Relaxed structures: Nb3Ir

In Nb3Ir, every Ir atom was replaced by Sb or Os. Each began in the structure of Nb3Ir, and the atoms and the lattice relaxed within its symmetry.

Nb3Ir (Pm-3n), relaxed in revPBE (Quantum ESPRESSO):
{"group": "Pm-3n", "cell": {"a": 5.179}, "sites": [["Ir", "2a", 0, 0, 0], ["Nb", "6c", 0, 0.5, 0.25]]}

Nb3Sb (Pm-3n), relaxed in revPBE (Quantum ESPRESSO):
{"group": "Pm-3n", "cell": {"a": 5.311}, "sites": [["Nb", "6c", 0, 0.5, 0.25], ["Sb", "2a", 0, 0, 0]]}

Nb3Os (Pm-3n), relaxed in revPBE (Quantum ESPRESSO):
{"group": "Pm-3n", "cell": {"a": 5.175}, "sites": [["Nb", "6c", 0, 0.5, 0.25], ["Os", "2a", 0, 0, 0]]}

Nb3Os (Pm-3n), relaxed in r2SCAN (our DFT code):
{"group": "Pm-3n", "cell": {"a": 5.147}, "sites": [["Nb", "6c", 0, 0.5, 0.25], ["Os", "2a", 0, 0, 0]]}
